Crystal record: Cs2BaClI3 (Immm)

Cs2BaClI3 was built from Cs2CaClI3 (Immm) by replacing Ca by Ba.

How was it computed?
r2SCAN: meta-GGA DFT (VASP), gave the structure
PBEsol: plane-wave DFT (VASP), relaxed for itself
PET-OMat-S: machine-learned potential, relaxed for itself

Computing times, on virtual CPUs of a shared Intel Xeon server
Method | k-points | One run
r2SCAN (VASP) | 5×5×5 | not given
r2SCAN (GPAW) | 5×5×5 | 17 min on 8 CPUs
PBEsol (VASP) | 5×5×5 | not given
mBJ (VASP) | 5×5×5 | not given
HSE06 (Quantum ESPRESSO) | 3×3×3 | not given
r2SCAN0 (VASP) | 3×3×3 | not given
PET-OMat-S | n/a | under 1 s on 1 CPU
One run is the wall time to compute the 7-atom cell from scratch, at fixed geometry with those k-points, plus any analysis of its bands, orbitals and charges, which differs between methods. Semilocal runs correct the energies, forces and stresses of r2SCAN0 (VASP) for a coarse k-mesh, and a single run's time leaves them out.

A machine-learned potential finds that this structure, once disturbed, distorts and gains at least 23 meV per atom. Spin-orbit coupling is left out of the properties listed below, though the crystal holds I. The formation energy's elemental references include the I2 molecule.

Where are the atoms?
The crystal is orthorhombic, Immm (No. 71), with a = 5.909 Å, b = 6.656 Å, c = 20.025 Å. Its sites are Cl 2b (1/2, 0, 0); Ba 2a (0, 0, 0); I 2d (0, 1/2, 0), 4i (0, 0, 0.1705); Cs 4i (0, 0, 0.3595).

What does the calculation predict?
Property | r2SCAN | PBEsol | PET-OMat-S
Band gap (eV) | 4.37 | 3.77 | n/a
Formation energy (eV/atom) | −2.126 | −1.896 | −1.904
Volume per atom (Å³) | 56.26 | 53.68 | 58.19
Harmonic-mean electron mass (m_e) | 0.388 | 0.367 | n/a

In r2SCAN the gap is direct; the valence edge is mainly I p; the conduction edge is mainly I s and Cs s. mBJ in the program VASP disagrees on the harmonic-mean electron mass, giving 0.925 m_e. r2SCAN0 typically makes a semiconductor's gap 0.7 eV too wide. The hybrid r2SCAN0 in the program VASP disagrees on the band gap, giving 5.74 eV.

What is known of its stability?
At 0 K, r2SCAN finds a vibration that is very soft or unstable.